Hexagonal LaFe2CoSi2 from first principles

The starting structure is that of PrCo3Ga2 (P6/mmm), with the Co on one of its sites replaced by Fe, Ga replaced by Si, and Pr replaced by La.

VASP relaxed the atoms and the lattice in PBE, with PBE PAW potentials (Si, Fe_pv, Co, La), a 520 eV cutoff, Gaussian smearing of 0.1 eV and 3×3×8 k-points along the computed cell's own vectors. The spins are collinear and spin–orbit coupling is left out, so no moment has an orbital part. An atom's moment is the part within a sphere round it, so the atoms' moments needn't add up to the cell's. In a test, such moments on V to Ni lay typically 0.2 to 0.4 μB from measured ordered moments. In a test, a search of spin orders like the one below ended with antiparallel spins for three in four known antiferromagnets, and with parallel ones for seven in eight ferromagnets.

Computing times, on virtual CPUs of a shared server
Method | k-points | Work | Runs | Total CPU time
PBE (VASP) | 3×3×8 | 1 cell of 18 atoms, relaxed | 5 | 6 h
A total includes any relaxation, mostly from another method's geometry, and further runs for band edges, spin states, other properties or references, whose cells and meshes can differ.

A machine-learned potential finds that the relaxed structure, once disturbed, distorts and gains about 75 meV per atom or more. The PBE formation energy is against the pure elements, each relaxed by the same method, and has no fitted corrections. In a test on known compounds, such values lay typically 0.05 eV per atom from measured enthalpies, and over 0.18 in one case of ten. It doesn't show whether the crystal is stable against other compounds.

The crystal is hexagonal, P6/mmm (No. 191), with a = 9.227 Å, c = 3.584 Å. These and the sites are of the conventional cell, and the computed one has 18 atoms.

Element | Site | Position | Spin moment in PBE (μB)
Si | 6k | 0, 0.3260, 1/2 | −0.02
Fe | 6l | 0.1734, 0.3468, 0 | 0.71
Co | 3f | 0, 1/2, 0 | 0.32
La | 1a | 0, 0, 0 | −0.09
La | 2d | 1/3, 2/3, 1/2 | −0.08

Net spin moment of the 18-atom cell: PBE gives 4.53 μB
Formation energy: PBE gives −0.395 eV/atom
Volume: PBE gives 14.68 Å³ per atom

In PBE the state given has parallel spins, and no gap or one of under 0.1 eV. Its spins started with sizes of 3 μB on Fe and 2.5 μB on Co. The crystal was first relaxed from a start with parallel spins, and two other patterns of signs were then tried at that geometry. The first state is the one given. The nearest other had antiparallel spins that cancel, and lay 16 meV per atom of Fe above it. An order that wasn't tried may lie lower. The relaxation kept the symmetry of the atoms and their starting spins. Any distortions of under 0.02 Å were then averaged out.